Orthorhombic ZrNb7N8 from first principles

This crystal was modelled from HfNb7N8 (Pmmm; itself made from NbN by substitution) by replacing Hf by Zr.

How was it computed?
PBEsol: plane-wave DFT (VASP), gave the structure
PET-OMAD-S: machine-learned potential, relaxed for itself

Computing times, on virtual CPUs of a shared server
Method | k-points | One run
PBEsol (VASP) | 10×5×4 | 2.1 min on 8 CPUs
PET-OMAD-S | n/a | under 1 s on 1 CPU
One run is the wall time to compute the 16-atom cell from scratch, at fixed geometry with those k-points, plus any analysis of its bands, orbitals and charges, which differs between methods.

A machine-learned potential finds that this structure, once disturbed, distorts and gains at least 63 meV per atom. The density of states is a broadened average over interpolated bands, and can be 20% or more from the value at the Fermi level itself.

Where are the atoms?
The crystal is orthorhombic (Pmmm). Its primitive cell in POSCAR format:
ZrNb7N8
1.0
3.1118 0 0
0 6.2262 0
0 0 8.7876
N Nb Zr
8 7 1
Direct
0 0 0.7528
0.5 0.2505 0
0 0 0.2472
0 0.5 0.2497
0.5 0.2544 0.5
0.5 0.7456 0.5
0 0.5 0.7503
0.5 0.7495 0
0 0 0
0.5 0.2514 0.2479
0 0.5 0.5
0.5 0.2514 0.7521
0.5 0.7486 0.7521
0 0.5 0
0.5 0.7486 0.2479
0 0 0.5

What does the calculation predict?
Property | PBEsol | PET-OMAD-S
Formation energy (eV/atom) | −1.307 | −1.278
Volume per atom (Å³) | 10.64 | 10.63
Bulk modulus (GPa) | n/a | 313
Density of states within 0.4 eV of E_F (states/eV per atom) | 0.46 | n/a

It has no band gap in PBEsol, and the states at the Fermi level are mainly Nb d.

What is known of its stability?
At 0 K, PET-OMAD-S finds it unstable, with imaginary vibration at the zone centre (down to 266i cm⁻¹).